Relaxed structures: Y2PTe

One point defect at a time was put into Y2PTe: P vacancy; Te vacancy; Y interstitial. The perfect cell has 28 atoms. Its lattice was held, and the atoms relaxed.

Y2PTe (R-3m), relaxed in PBEsol:
{"group": "R-3m", "cell": {"a": 4.065, "c": 20.894}, "sites": [["P", "3a", 0, 0, 0], ["Te", "3b", 0, 0, 0.5], ["Y", "6c", 0, 0, 0.2628]]}

A neutral P vacancy in Y2PTe (R-3m), 28-atom cell, relaxed in r2SCAN:
{"group": "R-3", "cell": {"a": 10.914, "c": 21.138}, "sites": [["P", "18f", 0.0482, 0.8092, 0.6666], ["Te", "3b", 0, 0, 0.5], ["Te", "18f", 0.0484, 0.812, 0.1662], ["Y", "6c", 0, 0, 0.2644], ["Y", "18f", 0.0478, 0.8094, 0.4032], ["Y", "18f", 0.0495, 0.8026, 0.9283]]}

A neutral P vacancy in Y2PTe (R-3m), 28-atom cell, relaxed in PBEsol:
{"group": "R-3", "cell": {"a": 10.756, "c": 20.894}, "sites": [["P", "18f", 0.0482, 0.239, 0.6666], ["Te", "3b", 0, 0, 0.5], ["Te", "18f", 0.0482, 0.2364, 0.1663], ["Y", "6c", 0, 0, 0.2641], ["Y", "18f", 0.0477, 0.2385, 0.4036], ["Y", "18f", 0.0493, 0.2463, 0.928]]}

A neutral Te vacancy in Y2PTe (R-3m), 28-atom cell, relaxed in r2SCAN:
{"group": "R-3", "cell": {"a": 10.914, "c": 21.138}, "sites": [["P", "3a", 0, 0, 0], ["P", "18f", 0.0451, 0.8054, 0.6672], ["Te", "18f", 0.051, 0.8093, 0.1671], ["Y", "6c", 0, 0, 0.2635], ["Y", "18f", 0.0446, 0.8109, 0.4037], ["Y", "18f", 0.0493, 0.8106, 0.9293]]}

A neutral Te vacancy in Y2PTe (R-3m), 28-atom cell, relaxed in PBEsol:
{"group": "R-3", "cell": {"a": 10.756, "c": 20.894}, "sites": [["P", "3b", 0, 0, 0.5], ["P", "18f", 0.0449, 0.2392, 0.1671], ["Te", "18f", 0.0506, 0.2414, 0.6671], ["Y", "6c", 0, 0, 0.2371], ["Y", "18f", 0.0446, 0.2345, 0.9039], ["Y", "18f", 0.049, 0.2384, 0.429]]}

A neutral Y interstitial in Y2PTe (R-3m), 28-atom cell, relaxed in r2SCAN:
{"group": "R3", "cell": {"a": 10.914, "c": 21.138}, "sites": [["P", "3a", 0, 0, 0.7141], ["P", "9b", 0.0484, 0.8116, 0.3827], ["P", "9b", 0.1399, 0.4335, 0.7161], ["Te", "3a", 0, 0, 0.2152], ["Te", "9b", 0.0488, 0.8133, 0.8795], ["Te", "9b", 0.1255, 0.4078, 0.2106], ["Y", "3a", 0, 0, 0.4435], ["Y", "3a", 0, 0, 0.592], ["Y", "3a", 0, 0, 0.9789], ["Y", "9b", 0.041, 0.8092, 0.1172], ["Y", "9b", 0.0572, 0.7845, 0.65], ["Y", "9b", 0.1452, 0.4316, 0.4475], ["Y", "9b", 0.1484, 0.4287, 0.9797]]}

A neutral Y interstitial in Y2PTe (R-3m), 28-atom cell, relaxed in PBEsol:
{"group": "R3", "cell": {"a": 10.756, "c": 20.894}, "sites": [["P", "3a", 0, 0, 0.2862], ["P", "9b", 0.0392, 0.2327, 0.9505], ["P", "9b", 0.1446, 0.7149, 0.2838], ["Te", "3a", 0, 0, 0.7849], ["Te", "9b", 0.0511, 0.2611, 0.4561], ["Te", "9b", 0.1472, 0.7158, 0.7871], ["Y", "3a", 0, 0, 0.0216], ["Y", "3a", 0, 0, 0.4089], ["Y", "3a", 0, 0, 0.5555], ["Y", "9b", 0.0469, 0.2346, 0.219], ["Y", "9b", 0.0525, 0.2371, 0.687], ["Y", "9b", 0.1194, 0.7237, 0.0172], ["Y", "9b", 0.1415, 0.7067, 0.549]]}
